Relaxed structures: HfTiNb2N4

Biaxial strain was applied to HfTiNb2N4 in the (001) plane. Positive strain is tensile. Indices refer to the conventional cell of the ordered crystal (P2/m). On the hexagonal axes of the simpler crystal in which Ti and Hf aren't told apart, (001) is of the type {0001}. The atoms and the rest of the lattice relaxed, so that the only stress is the imposed one.

HfTiNb2N4 (P2/m), -0.75% biaxial strain in the (001) plane, relaxed in PBEsol (VASP):
{"group": "P2/m", "cell": {"a": 5.287, "b": 3.063, "c": 5.41, "beta": 109.06}, "sites": [["Hf", "1h", 0.5, 0.5, 0.5], ["N", "2m", 0.246, 0, 0.2576], ["N", "2n", 0.2399, 0.5, 0.7389], ["Nb", "1b", 0, 0.5, 0], ["Nb", "1d", 0.5, 0, 0], ["Ti", "1c", 0, 0, 0.5]]}

HfTiNb2N4 (P2/m), +0.75% biaxial strain in the (001) plane, relaxed in PBEsol (VASP):
{"group": "P2/m", "cell": {"a": 5.351, "b": 3.109, "c": 5.367, "beta": 109.62}, "sites": [["Hf", "1h", 0.5, 0.5, 0.5], ["N", "2m", 0.2569, 0, 0.2461], ["N", "2n", 0.2602, 0.5, 0.7596], ["Nb", "1b", 0, 0.5, 0], ["Nb", "1c", 0, 0, 0.5], ["Ti", "1d", 0.5, 0, 0]]}

HfTiNb2N4 (P2/m), +1.5% biaxial strain in the (001) plane, relaxed in PBEsol (VASP):
{"group": "P2/m", "cell": {"a": 5.322, "b": 3.132, "c": 5.407, "beta": 109.89}, "sites": [["Hf", "1h", 0.5, 0.5, 0.5], ["N", "2m", 0.2566, 0, 0.2461], ["N", "2n", 0.2598, 0.5, 0.7593], ["Nb", "1b", 0, 0.5, 0], ["Nb", "1c", 0, 0, 0.5], ["Ti", "1d", 0.5, 0, 0]]}

HfTiNb2N4 (P2/m), +1.5% biaxial strain in the (001) plane, relaxed in LAK (VASP):
{"group": "P2/m", "cell": {"a": 5.43, "b": 3.174, "c": 5.477, "beta": 109.73}, "sites": [["Hf", "1h", 0.5, 0.5, 0.5], ["N", "2m", 0.2631, 0, 0.249], ["N", "2n", 0.2652, 0.5, 0.7605], ["Nb", "1b", 0, 0.5, 0], ["Nb", "1c", 0, 0, 0.5], ["Ti", "1d", 0.5, 0, 0]]}

HfTiNb2N4 (P2/m), +1.5% biaxial strain in the (001) plane, other dimensions held, relaxed in PBEsol (VASP):
{"group": "P2/m", "cell": {"a": 5.388, "b": 3.132, "c": 5.407, "beta": 109.6}, "sites": [["Hf", "1h", 0.5, 0.5, 0.5], ["N", "2m", 0.257, 0, 0.2466], ["N", "2n", 0.2599, 0.5, 0.759], ["Nb", "1b", 0, 0.5, 0], ["Nb", "1c", 0, 0, 0.5], ["Ti", "1d", 0.5, 0, 0]]}
